Relaxed structures: TiWCN

The amount of Zr in TiWCN was varied, by putting it in place of one Ti atom in cells of 36 and 16 atoms. In each cell the atoms and the lattice relaxed.

Zr substituting for Ti in TiWCN (P3m1), 11.1% Zr, spin-polarized, relaxed in PBE (VASP):
{"group": "R3m", "cell": {"a": 8.785, "c": 16.93}, "sites": [["C", "9b", 0.1071, 0.5536, 0.7823], ["C", "9b", 0.1105, 0.5552, 0.4466], ["C", "9b", 0.111, 0.2219, 0.4474], ["N", "9b", 0.1075, 0.5537, 0.6069], ["N", "9b", 0.1103, 0.5551, 0.9425], ["N", "9b", 0.111, 0.2219, 0.6089], ["Ti", "3a", 0, 0, 0.3619], ["Ti", "3a", 0, 0, 0.6944], ["Ti", "18c", 0.0031, 0.3334, 0.3616], ["W", "3a", 0, 0, 0.1953], ["W", "3a", 0, 0, 0.5271], ["W", "3a", 0, 0, 0.8583], ["W", "18c", 0.0005, 0.3337, 0.1937], ["Zr", "3a", 0, 0, 0.0273]]}

Zr substituting for Ti in TiWCN (P3m1), 25% Zr, spin-polarized, relaxed in PBE (VASP):
{"group": "P3m1", "cell": {"a": 5.886, "c": 5.683}, "sites": [["C", "1c", "2/3", "1/3", 0.0089], ["C", "3d", 0.1637, 0.3275, 0.0134], ["N", "1c", "2/3", "1/3", 0.4937], ["N", "3d", 0.164, 0.3279, 0.4876], ["Ti", "3d", 0.3347, 0.1673, 0.7519], ["W", "1b", "1/3", "2/3", 0.2468], ["W", "3d", 0.3327, 0.1663, 0.2477], ["Zr", "1b", "1/3", "2/3", 0.7487]]}
